Relaxed structures: SiGe

Superlattices of SiGe and SiSn were built with (001) interfaces. Each has n planes of Ge and then n of Sn, and n was varied. Each stands free: its atoms and lattice relaxed, so the two kinds of layer share one in-plane lattice. The two pure crystals are given unstrained, in the same structure.

SiGe (F-43m), relaxed in r2SCAN (VASP):
{"group": "F-43m", "cell": {"a": 5.544}, "sites": [["Ge", "4a", 0, 0, 0], ["Si", "4c", 0.25, 0.25, 0.25]]}

SiGe (F-43m), relaxed in WC (GPAW):
{"group": "F-43m", "cell": {"a": 5.555}, "sites": [["Ge", "4a", 0, 0, 0], ["Si", "4c", 0.25, 0.25, 0.25]]}

SiGe (F-43m), relaxed in vdW-DF-C09 (SIESTA):
{"group": "F-43m", "cell": {"a": 5.594}, "sites": [["Ge", "4a", 0, 0, 0], ["Si", "4c", 0.25, 0.25, 0.25]]}

Si2SnGe (P-4m2), 1 + 1 superlattice, relaxed in r2SCAN (VASP):
{"group": "P-4m2", "cell": {"a": 4.082, "c": 5.8}, "sites": [["Ge", "1c", 0.5, 0.5, 0.5], ["Si", "2g", 0, 0.5, 0.7315], ["Sn", "1a", 0, 0, 0]]}

Si2SnGe (P-4m2), 1 + 1 superlattice, relaxed in PBEsol (VASP):
{"group": "P-4m2", "cell": {"a": 4.075, "c": 5.782}, "sites": [["Ge", "1c", 0.5, 0.5, 0.5], ["Si", "2g", 0, 0.5, 0.7313], ["Sn", "1a", 0, 0, 0]]}

Si2SnGe (P-4m2), 1 + 1 superlattice, relaxed in WC (GPAW):
{"group": "P-4m2", "cell": {"a": 4.081, "c": 5.788}, "sites": [["Ge", "1c", 0.5, 0.5, 0.5], ["Si", "2g", 0, 0.5, 0.732], ["Sn", "1a", 0, 0, 0]]}

Si2SnGe (P-4m2), 1 + 1 superlattice, relaxed in vdW-DF-C09 (SIESTA):
{"group": "P-4m2", "cell": {"a": 4.114, "c": 5.838}, "sites": [["Ge", "1c", 0.5, 0.5, 0.5], ["Si", "2g", 0, 0.5, 0.7321], ["Sn", "1a", 0, 0, 0]]}

Si2SnGe (P-4m2), 2 + 2 superlattice, relaxed in r2SCAN (VASP):
{"group": "P-4m2", "cell": {"a": 4.086, "c": 11.576}, "sites": [["Ge", "2g", 0, 0.5, 0.884], ["Si", "1b", 0.5, 0.5, 0], ["Si", "1c", 0.5, 0.5, 0.5], ["Si", "2e", 0, 0, 0.2317], ["Sn", "2g", 0, 0.5, 0.3663]]}

Si2SnGe (P-4m2), 2 + 2 superlattice, relaxed in PBEsol (VASP):
{"group": "P-4m2", "cell": {"a": 4.08, "c": 11.533}, "sites": [["Ge", "2g", 0, 0.5, 0.8842], ["Si", "1b", 0.5, 0.5, 0], ["Si", "1c", 0.5, 0.5, 0.5], ["Si", "2e", 0, 0, 0.2316], ["Sn", "2g", 0, 0.5, 0.3662]]}

Si2SnGe (P-4m2), 3 + 3 superlattice, relaxed in r2SCAN (VASP):
{"group": "P-4m2", "cell": {"a": 4.086, "c": 17.358}, "sites": [["Ge", "1a", 0, 0, 0], ["Ge", "2f", 0.5, 0.5, 0.1547], ["Si", "2g", 0, 0.5, 0.2319], ["Si", "2g", 0, 0.5, 0.5893], ["Si", "2g", 0, 0.5, 0.9227], ["Sn", "1c", 0.5, 0.5, 0.5], ["Sn", "2e", 0, 0, 0.3216]]}

Si2SnGe (P-4m2), 3 + 3 superlattice, relaxed in PBEsol (VASP):
{"group": "P-4m2", "cell": {"a": 4.08, "c": 17.299}, "sites": [["Ge", "1a", 0, 0, 0], ["Ge", "2f", 0.5, 0.5, 0.1546], ["Si", "2g", 0, 0.5, 0.2317], ["Si", "2g", 0, 0.5, 0.5893], ["Si", "2g", 0, 0.5, 0.9227], ["Sn", "1c", 0.5, 0.5, 0.5], ["Sn", "2e", 0, 0, 0.3215]]}

SiSn (F-43m), relaxed in WC (GPAW):
{"group": "F-43m", "cell": {"a": 5.995}, "sites": [["Si", "4c", 0.25, 0.25, 0.25], ["Sn", "4a", 0, 0, 0]]}

SiSn (F-43m), relaxed in vdW-DF-C09 (SIESTA):
{"group": "F-43m", "cell": {"a": 6.047}, "sites": [["Si", "4c", 0.25, 0.25, 0.25], ["Sn", "4a", 0, 0, 0]]}
